Ti3NbAl2 (P4/mmm)

This crystal was built from Ti3WAl2 (P4/mmm) by replacing W by Nb.

Structure relaxed by r2SCAN in the program VASP. Also run on that structure: the hybrid HSE06 (VASP). Relaxed separately: PBEsol (Quantum ESPRESSO) and the machine-learned potential PET-OMat-S.

Computing times, on virtual CPUs of a shared Intel Xeon server
Method | k-points | One run
r2SCAN (VASP) | 11×11×4 | not given
r2SCAN (GPAW) | 11×11×4 | 2.1 min on 8 CPUs
PBEsol (Quantum ESPRESSO) | 11×11×4 | not given
r2SCAN-L (VASP) | 11×11×4 | not given
revTPSS (VASP) | 11×11×4 | not given
HSE06 (VASP) | 10×10×4 | not given
PET-OMat-S | n/a | under 1 s on 1 CPU
PBEsol+DMFT (w2dynamics) | 14×14×6 | not given
One run is the wall time to compute the 6-atom cell from scratch, at fixed geometry with those k-points, plus any analysis of its bands, orbitals and charges, which differs between methods. HSE06 (VASP) takes its exact exchange from every second k-point along each axis. DMFT's k-points and times are for primitive cells, which can have fewer atoms, and one run covers its bands and all the iterations of its loop.

HSE06 tends to make a metal's bands too wide and its moments too large, so a GGA is often nearer to measurement. The density of states is a broadened average over interpolated bands, and can be 20% or more from the value at the Fermi level itself.

Tetragonal, P4/mmm (No. 123), with a = 3.257 Å, c = 9.402 Å
Al 2h (1/2, 1/2, 0.171)
Ti 1a (0, 0, 0), 2g (0, 0, 0.336)
Nb 1d (1/2, 1/2, 1/2)

Method | Formation energy (eV/atom) | Volume per atom (Å³) | Density of states at E_F (states/eV per atom)
r2SCAN | −0.297 | 16.62 | 0.75
HSE06 | n/a | n/a | 0.50
PBEsol | −0.278 | 16.25 | 0.82
PET-OMat-S | −0.269 | 16.80 | n/a

It has no band gap in r2SCAN, and the states at the Fermi level are mainly Ti d. It has none in HSE06 either. Dynamical mean-field theory (PBEsol+DMFT in w2dynamics; U = 3 eV and J = 0.48 eV on Nb d; U = 3.7 eV and J = 0.57 eV on Ti d) describes the paramagnet at 600 K. Such results depend on U and J. The paramagnet is a Fermi liquid. It has a mass enhancement of 1.2 and no large unscreened d moment.

At 0 K, PET-OMat-S finds almost no stiffness against one strain.